Relaxed structures: Na2YSbTe4

In Na2YSbTe4, every Te atom was replaced by S or Se. Each began in the structure of Na2YSbTe4, and the atoms and the lattice relaxed within its symmetry.

Na2YSbTe4 (P2/m), relaxed in LDA (GPAW):
{"group": "P2/m", "cell": {"a": 7.533, "b": 4.314, "c": 7.688, "beta": 108.8}, "sites": [["Na", "1a", 0, 0, 0], ["Na", "1e", 0.5, 0.5, 0], ["Sb", "1g", 0.5, 0, 0.5], ["Te", "2m", 0.2462, 0, 0.7341], ["Te", "2n", 0.2555, 0.5, 0.2652], ["Y", "1f", 0, 0.5, 0.5]]}

Na2YSbS4 (P2/m), relaxed in PBEsol (our DFT code):
{"group": "P2/m", "cell": {"a": 6.869, "b": 3.933, "c": 6.972, "beta": 108.93}, "sites": [["Na", "1a", 0, 0, 0], ["Na", "1e", 0.5, 0.5, 0], ["S", "2m", 0.2418, 0, 0.7271], ["S", "2n", 0.2545, 0.5, 0.2703], ["Sb", "1g", 0.5, 0, 0.5], ["Y", "1f", 0, 0.5, 0.5]]}

Na2YSbS4 (P2/m), relaxed in LDA (GPAW):
{"group": "P2/m", "cell": {"a": 6.803, "b": 3.893, "c": 6.843, "beta": 109.1}, "sites": [["Na", "1a", 0, 0, 0], ["Na", "1e", 0.5, 0.5, 0], ["S", "2m", 0.2428, 0, 0.7301], ["S", "2n", 0.2533, 0.5, 0.267], ["Sb", "1g", 0.5, 0, 0.5], ["Y", "1f", 0, 0.5, 0.5]]}

Na2YSbSe4 (P2/m), relaxed in PBEsol (our DFT code):
{"group": "P2/m", "cell": {"a": 7.137, "b": 4.089, "c": 7.289, "beta": 108.82}, "sites": [["Na", "1a", 0, 0, 0], ["Na", "1e", 0.5, 0.5, 0], ["Sb", "1g", 0.5, 0, 0.5], ["Se", "2m", 0.2429, 0, 0.7297], ["Se", "2n", 0.2543, 0.5, 0.2681], ["Y", "1f", 0, 0.5, 0.5]]}

Na2YSbSe4 (P2/m), relaxed in LDA (GPAW):
{"group": "P2/m", "cell": {"a": 7.065, "b": 4.046, "c": 7.152, "beta": 108.98}, "sites": [["Na", "1a", 0, 0, 0], ["Na", "1e", 0.5, 0.5, 0], ["Sb", "1g", 0.5, 0, 0.5], ["Se", "2m", 0.2437, 0, 0.7327], ["Se", "2n", 0.253, 0.5, 0.2647], ["Y", "1f", 0, 0.5, 0.5]]}
